Trigonal Cr5P4I4 from first principles

The starting structure is that of Cr5Te8 (P-3m1), with Te replaced by equal parts of P and I in one ordered arrangement.

We optimised the atoms and lattice with plane-wave PBEsol in our DFT code, keeping the symmetry. We then ran the hybrid HSE06 (our DFT code) on the result. For comparison we relaxed it with the machine-learned potential SevenNet-l3i5.

Computing times, on virtual CPUs of a shared Intel Xeon (Granite Rapids) server
Method | k-points | One run
PBEsol (our DFT code) | 5×5×5 | 3.5 min on 2 CPUs
r2SCAN (VASP) | 5×5×5 | not given
HSE06 (our DFT code) | 3×3×3 | 3.8 min on 8 CPUs
SevenNet-l3i5 | n/a | under 1 s on 1 CPU
One run is the wall time to compute the 13-atom cell from scratch, at fixed geometry with those k-points, plus any analysis of its bands, orbitals and charges, which differs between methods.

The formation energy's elemental references include the I2 molecule and orthorhombic P. Bulk Cr5P4I4 was computed with parallel spins. At its relaxed geometry under PBEsol, the lower of two antiparallel starts ends about 90 meV per magnetic atom higher, and no other order was tried.

data_Cr5P4I4
_symmetry_space_group_name_H-M 'P3m1'
_symmetry_Int_Tables_number 156
_cell_length_a 7.282
_cell_length_b 7.282
_cell_length_c 5.868
_cell_angle_alpha 90
_cell_angle_beta 90
_cell_angle_gamma 120
loop_
_atom_site_label
_atom_site_fract_x
_atom_site_fract_y
_atom_site_fract_z
P1 0 0 0.2069
P2 0.0215 0.5107 0.2326
Cr1 0.3411 0.1706 0.0642
Cr2 0.3333 0.6667 0.4554
Cr3 0.3333 0.6667 0.0141
I1 0.6667 0.3333 0.7516
I2 0.1608 0.3216 0.7271

Formation energy (eV/atom): PBEsol gives −0.136, SevenNet-l3i5 gives −0.126
Spin moment per atom (μB): PBEsol gives 0.97, HSE06 gives 1.08
Volume per atom (Å³): PBEsol gives 20.73, SevenNet-l3i5 gives 24.15
Bulk modulus (GPa): SevenNet-l3i5 gives 40

It has no band gap in PBEsol, and the states at the Fermi level are mainly Cr d.

At 0 K, SevenNet-l3i5 finds no imaginary vibration in a supercell of 26 atoms.